Computed properties of ZnAl2SnSb4 (I-42m)

This crystal was built from ZnIn2SnAs4 (I-42m) by replacing In by Al, then replacing As by Sb.

Method
The geometry is from r2SCAN (our DFT code, 500 eV cutoff) under symmetry constraints. Values from the hybrid HSE06 (our DFT code), PBEsol (our DFT code) and r2SCAN+SOC (our DFT code) follow a separate relaxation.

Computing times, on virtual CPUs of a shared AMD EPYC server
Method | k-points | One run
r2SCAN (our DFT code) | 9×9×9 | 3.2 min on 1 CPU
PBEsol (our DFT code) | 9×9×9 | 1.9 min on 1 CPU
TASK (VASP) | 9×9×9 | not given
r2SCAN+SOC (our DFT code) | 9×9×9 | 2.1 min on 4 CPUs
DD-r2SCANH (our DFT code) | 5×5×5 | 53 s on 6 CPUs
HSE06 (our DFT code) | 9×9×9 | 62 s on 16 CPUs
One run is the wall time to compute the 8-atom cell from scratch, at fixed geometry with those k-points, plus any analysis of its bands, orbitals and charges, which differs between methods. One run of DD-r2SCANH (our DFT code) leaves out the run for its permittivity.

Structure
The crystal is tetragonal (I-42m). Its primitive cell in POSCAR format:
ZnAl2SnSb4
1.0
-3.1236 3.1236 6.249
3.1236 -3.1236 6.249
3.1236 3.1236 -6.249
Zn Sb Al Sn
1 4 2 1
Direct
0 0 0
0.8914 0.3655 0
0.6345 0.6345 0.5258
0.3655 0.8914 0
0.1086 0.1086 0.4742
0.25 0.75 0.5
0.75 0.25 0.5
0.5 0.5 0

Al has 4 Sb at 2.68 Å; Zn has 4 Sb at 2.64 Å; Sn has 4 Sb at 2.82 Å.

Properties
Band gap (eV): r2SCAN gives 0.63, HSE06 gives 0.97, PBEsol gives 0.32, r2SCAN+SOC gives 0.42
Formation energy (eV/atom): r2SCAN gives −0.186, HSE06 gives −0.203, PBEsol gives −0.067, r2SCAN+SOC gives −0.185
Volume per atom (Å³): r2SCAN gives 30.49, HSE06 gives 30.49, PBEsol gives 30.08, r2SCAN+SOC gives 30.48
Bulk modulus (GPa): PBEsol gives 50
Harmonic-mean hole mass (m_e): r2SCAN gives 0.13, HSE06 gives 0.14, PBEsol gives 0.08
Shear modulus (GPa): PBEsol gives 27

In r2SCAN the gap is indirect; the valence edge is mainly Sb p.

Stability
At 0 K, r2SCAN finds no imaginary vibration at the zone centre.